Relaxed structures: CdTe

Biaxial strain was applied to CdTe in the (001) plane. Positive strain is tensile. The atoms and the rest of the lattice relaxed, so that the only stress is the imposed one.

CdTe (F-43m), +1.2% biaxial strain in the (001) plane, relaxed in PBEsol (Quantum ESPRESSO):
{"group": "I-4m2", "cell": {"a": 4.652, "c": 6.395}, "sites": [["Cd", "2a", 0, 0, 0], ["Te", "2d", 0, 0.5, 0.75]]}

CdTe (F-43m), +1.2% biaxial strain in the (001) plane, relaxed in r2SCAN (VASP):
{"group": "I-4m2", "cell": {"a": 4.693, "c": 6.45}, "sites": [["Cd", "2a", 0, 0, 0], ["Te", "2c", 0, 0.5, 0.25]]}

CdTe (F-43m), +2.4% biaxial strain in the (001) plane, relaxed in PBEsol (Quantum ESPRESSO):
{"group": "I-4m2", "cell": {"a": 4.708, "c": 6.286}, "sites": [["Cd", "2a", 0, 0, 0], ["Te", "2c", 0, 0.5, 0.25]]}

CdTe (F-43m), +2.4% biaxial strain in the (001) plane, relaxed in r2SCAN (VASP):
{"group": "I-4m2", "cell": {"a": 4.749, "c": 6.34}, "sites": [["Cd", "2a", 0, 0, 0], ["Te", "2d", 0, 0.5, 0.75]]}

CdTe (F-43m), +3.6% biaxial strain in the (001) plane, relaxed in PBEsol (Quantum ESPRESSO):
{"group": "I-4m2", "cell": {"a": 4.763, "c": 6.174}, "sites": [["Cd", "2a", 0, 0, 0], ["Te", "2d", 0, 0.5, 0.75]]}

CdTe (F-43m), +3.6% biaxial strain in the (001) plane, relaxed in PBE (VASP):
{"group": "I-4m2", "cell": {"a": 4.853, "c": 6.309}, "sites": [["Cd", "2a", 0, 0, 0], ["Te", "2d", 0, 0.5, 0.75]]}

CdTe (F-43m), +3.6% biaxial strain in the (001) plane, relaxed in r2SCAN (VASP):
{"group": "I-4m2", "cell": {"a": 4.804, "c": 6.227}, "sites": [["Cd", "2a", 0, 0, 0], ["Te", "2d", 0, 0.5, 0.75]]}

CdTe (F-43m), +3.6% biaxial strain in the (001) plane, other dimensions held, relaxed in PBEsol (Quantum ESPRESSO):
{"group": "I-4m2", "cell": {"a": 4.763, "c": 6.502}, "sites": [["Cd", "2a", 0, 0, 0], ["Te", "2d", 0, 0.5, 0.75]]}

CdTe (F-43m), +3.6% biaxial strain in the (001) plane, other dimensions held, relaxed in PBE (VASP):
{"group": "I-4m2", "cell": {"a": 4.853, "c": 6.625}, "sites": [["Cd", "2a", 0, 0, 0], ["Te", "2d", 0, 0.5, 0.75]]}

CdTe (F-43m), +3.6% biaxial strain in the (001) plane, other dimensions held, relaxed in r2SCAN (VASP):
{"group": "I-4m2", "cell": {"a": 4.804, "c": 6.558}, "sites": [["Cd", "2a", 0, 0, 0], ["Te", "2d", 0, 0.5, 0.75]]}
